Relaxed structures: Mo2S2TeSe

One point defect at a time was put into Mo2S2TeSe: S vacancy (site 4 of 4); Se vacancy (site 2 of 2); Mo-on-Se antisite (site 2 of 2). The perfect cell has 36 atoms. Its lattice was held, and the atoms relaxed.

Mo2S2TeSe (P3m1), relaxed in rev-vdW-DF2 (VASP):
{"group": "P3m1", "cell": {"a": 3.29, "c": 25.722}, "sites": [["Mo", "1b", "1/3", "2/3", 0.3795], ["Mo", "1b", "1/3", "2/3", 0.8786], ["Mo", "1c", "2/3", "1/3", 0.1216], ["Mo", "1c", "2/3", "1/3", 0.6366], ["S", "1b", "1/3", "2/3", 0.1804], ["S", "1b", "1/3", "2/3", 0.6947], ["S", "1c", "2/3", "1/3", 0.4378], ["S", "1c", "2/3", "1/3", 0.9374], ["Se", "1b", "1/3", "2/3", 0.0556], ["Se", "1c", "2/3", "1/3", 0.8126], ["Te", "1b", "1/3", "2/3", 0.5611], ["Te", "1c", "2/3", "1/3", 0.3041]]}

A neutral S vacancy (site 4 of 4) in Mo2S2TeSe (P3m1), 36-atom cell, relaxed in rev-vdW-DF2 (VASP):
{"group": "P31m", "cell": {"a": 5.699, "c": 25.722}, "sites": [["Mo", "1a", 0, 0, 0.1204], ["Mo", "1a", 0, 0, 0.637], ["Mo", "2b", "1/3", "2/3", 0.1203], ["Mo", "2b", "1/3", "2/3", 0.6371], ["Mo", "3c", 0, 0.6569, 0.8795], ["Mo", "3c", 0, 0.6667, 0.3792], ["S", "1a", 0, 0, 0.4374], ["S", "2b", "1/3", "2/3", 0.4374], ["S", "2b", "1/3", "2/3", 0.9384], ["S", "3c", 0, 0.6666, 0.1791], ["S", "3c", 0, 0.6671, 0.6951], ["Se", "1a", 0, 0, 0.8179], ["Se", "2b", "1/3", "2/3", 0.8125], ["Se", "3c", 0, 0.6671, 0.0543], ["Te", "1a", 0, 0, 0.3037], ["Te", "2b", "1/3", "2/3", 0.3037], ["Te", "3c", 0, 0.6666, 0.5615]]}

A neutral Se vacancy (site 2 of 2) in Mo2S2TeSe (P3m1), 36-atom cell, spin-polarized, relaxed in rev-vdW-DF2 (VASP):
{"group": "P31m", "cell": {"a": 5.699, "c": 25.722}, "sites": [["Mo", "1a", 0, 0, 0.3797], ["Mo", "1a", 0, 0, 0.8787], ["Mo", "2b", "1/3", "2/3", 0.3796], ["Mo", "2b", "1/3", "2/3", 0.8787], ["Mo", "3c", 0, 0.3333, 0.637], ["Mo", "3c", 0, 0.3341, 0.1215], ["S", "1a", 0, 0, 0.1782], ["S", "1a", 0, 0, 0.6949], ["S", "2b", "1/3", "2/3", 0.1806], ["S", "2b", "1/3", "2/3", 0.6949], ["S", "3c", 0, 0.3332, 0.9375], ["S", "3c", 0, 0.3334, 0.4378], ["Se", "2b", "1/3", "2/3", 0.0553], ["Se", "3c", 0, 0.3333, 0.8127], ["Te", "1a", 0, 0, 0.5614], ["Te", "2b", "1/3", "2/3", 0.5614], ["Te", "3c", 0, 0.333, 0.3041]]}

A neutral Mo-on-Se antisite (site 2 of 2) in Mo2S2TeSe (P3m1), 36-atom cell, spin-polarized, relaxed in rev-vdW-DF2 (VASP):
{"group": "P31m", "cell": {"a": 5.699, "c": 25.722}, "sites": [["Mo", "1a", 0, 0, 0.0437], ["Mo", "1a", 0, 0, 0.3781], ["Mo", "1a", 0, 0, 0.8819], ["Mo", "2b", "1/3", "2/3", 0.3782], ["Mo", "2b", "1/3", "2/3", 0.8831], ["Mo", "3c", 0, 0.3195, 0.1185], ["Mo", "3c", 0, 0.3333, 0.638], ["S", "1a", 0, 0, 0.1792], ["S", "1a", 0, 0, 0.6963], ["S", "2b", "1/3", "2/3", 0.1761], ["S", "2b", "1/3", "2/3", 0.6962], ["S", "3c", 0, 0.3289, 0.9417], ["S", "3c", 0, 0.3332, 0.4365], ["Se", "2b", "1/3", "2/3", 0.0523], ["Se", "3c", 0, 0.335, 0.8166], ["Te", "1a", 0, 0, 0.5624], ["Te", "2b", "1/3", "2/3", 0.5624], ["Te", "3c", 0, 0.3337, 0.3026]]}
